Relaxed structures: InGaPAs

In InGaPAs, a fraction x of the Ga atoms was replaced by Al. Every composition used one cell of 8 atoms with 2 of these sites, and the atoms and the lattice relaxed.

InGaPAs (Pmn21), relaxed in PBEsol (VASP):
{"group": "Pmn2_1", "cell": {"a": 4.045, "b": 7.104, "c": 6.64}, "sites": [["As", "2a", 0, 0.3943, 0.1166], ["Ga", "2a", 0, 0.0707, 0.9933], ["In", "2a", 0, 0.4033, 0.5083], ["P", "2a", 0, 0.064, 0.6318]]}

In2AlGaP2As2 (Pm), relaxed in PBEsol (VASP):
{"group": "Pm", "cell": {"a": 6.646, "b": 4.055, "c": 7.096, "beta": 90.13}, "sites": [["Al", "1b", 0.5059, 0.5, 0.0715], ["As", "1a", 0.8832, 0, 0.604], ["As", "1b", 0.3839, 0.5, 0.3959], ["Ga", "1a", 0.0071, 0, 0.928], ["In", "1a", 0.4915, 0, 0.5983], ["In", "1b", 0.9922, 0.5, 0.4024], ["P", "1a", 0.368, 0, 0.938], ["P", "1b", 0.8682, 0.5, 0.062]]}

InAlPAs (Pmn21), relaxed in PBEsol (VASP):
{"group": "Pmn2_1", "cell": {"a": 4.064, "b": 7.09, "c": 6.65}, "sites": [["Al", "2a", 0, 0.0722, 0.9936], ["As", "2a", 0, 0.3971, 0.1163], ["In", "2a", 0, 0.4014, 0.508], ["P", "2a", 0, 0.0605, 0.632]]}
